Relaxed structures: Ti3In

Films of Ti3In with (0001) faces were cut to different thicknesses. Each has the bulk's composition, and bare surfaces. The in-plane lattice was held at the bulk's, and all atoms relaxed.

Ti3In (P63/mmc), relaxed in PBE (CP2K):
{"group": "P6_3/mmc", "cell": {"a": 5.924, "c": 4.802}, "sites": [["In", "2d", "1/3", "2/3", 0.75], ["Ti", "6h", 0.1642, 0.3284, 0.25]]}

The (0001) surface of Ti3In (P63/mmc), 4.7 Å film, relaxed in PBEsol (GPAW):
8
Lattice="5.8291 0 0 -2.9145 5.0481 0 0 0 15.3661" pbc="T T F"
In 2.915 1.683 6.205
Ti 0 1.769 6.712
Ti -1.383 4.164 6.712
Ti 1.383 4.164 6.712
Ti 1.532 0.884 8.654
Ti 4.297 0.884 8.654
Ti 2.915 3.279 8.654
In 0 3.365 9.161

The (0001) surface of Ti3In (P63/mmc), 4.7 Å film, relaxed in PBE (CP2K):
8
Lattice="5.9247 0 0 -2.9623 5.1309 0 0 0 15.3661" pbc="T T F"
In 2.962 1.71 6.165
Ti 0 1.803 6.709
Ti -1.401 4.23 6.709
Ti 1.401 4.23 6.709
Ti 1.561 0.901 8.657
Ti 4.364 0.901 8.657
Ti 2.962 3.328 8.657
In 0 3.421 9.201

The (0001) surface of Ti3In (P63/mmc), 7.1 Å film, relaxed in PBEsol (GPAW):
12
Lattice="5.8291 0 0 -2.9145 5.0481 0 0 0 17.7321" pbc="T T F"
In 2.915 1.683 6.349
Ti 0 1.701 6.576
Ti -1.441 4.198 6.576
Ti 1.441 4.198 6.576
Ti 1.448 0.836 8.866
Ti 4.381 0.836 8.866
In 0 3.365 8.866
Ti 2.915 3.376 8.866
Ti 0 1.701 11.156
Ti -1.441 4.198 11.156
Ti 1.441 4.198 11.156
In 2.915 1.683 11.383

The (0001) surface of Ti3In (P63/mmc), 7.1 Å film, relaxed in PBE (CP2K):
12
Lattice="5.9247 0 0 -2.9623 5.1309 0 0 0 17.7321" pbc="T T F"
In 2.962 1.71 6.31
Ti 0 1.715 6.551
Ti -1.477 4.273 6.551
Ti 1.477 4.273 6.551
Ti 1.452 0.838 8.866
Ti 4.473 0.838 8.866
In 0 3.421 8.866
Ti 2.962 3.455 8.866
Ti 0 1.715 11.181
Ti -1.477 4.273 11.181
Ti 1.477 4.273 11.181
In 2.962 1.71 11.422

The (0001) surface of Ti3In (P63/mmc), 9.5 Å film, relaxed in PBEsol (GPAW):
16
Lattice="5.8291 0 0 -2.9145 5.0481 0 0 0 20.0982" pbc="T T F"
In 2.915 1.683 6.312
Ti 0 1.724 6.618
Ti -1.422 4.186 6.618
Ti 1.422 4.186 6.618
Ti 1.437 0.829 8.776
Ti 4.392 0.829 8.776
Ti 2.915 3.389 8.776
In 0 3.365 8.962
In 2.915 1.683 11.136
Ti 0 1.659 11.322
Ti -1.478 4.219 11.322
Ti 1.478 4.219 11.322
Ti 1.493 0.862 13.48
Ti 4.336 0.862 13.48
Ti 2.915 3.324 13.48
In 0 3.365 13.786

The (0001) surface of Ti3In (P63/mmc), 9.5 Å film, relaxed in PBE (CP2K):
16
Lattice="5.9247 0 0 -2.9623 5.1309 0 0 0 20.0982" pbc="T T F"
In 2.962 1.71 6.244
Ti 0 1.755 6.581
Ti -1.442 4.253 6.581
Ti 1.442 4.253 6.581
Ti 1.453 0.839 8.753
Ti 4.472 0.839 8.753
Ti 2.962 3.454 8.753
In 0 3.421 8.957
In 2.962 1.71 11.141
Ti 0 1.677 11.345
Ti -1.51 4.292 11.345
Ti 1.51 4.292 11.345
Ti 1.52 0.878 13.518
Ti 4.405 0.878 13.518
Ti 2.962 3.376 13.518
In 0 3.421 13.854
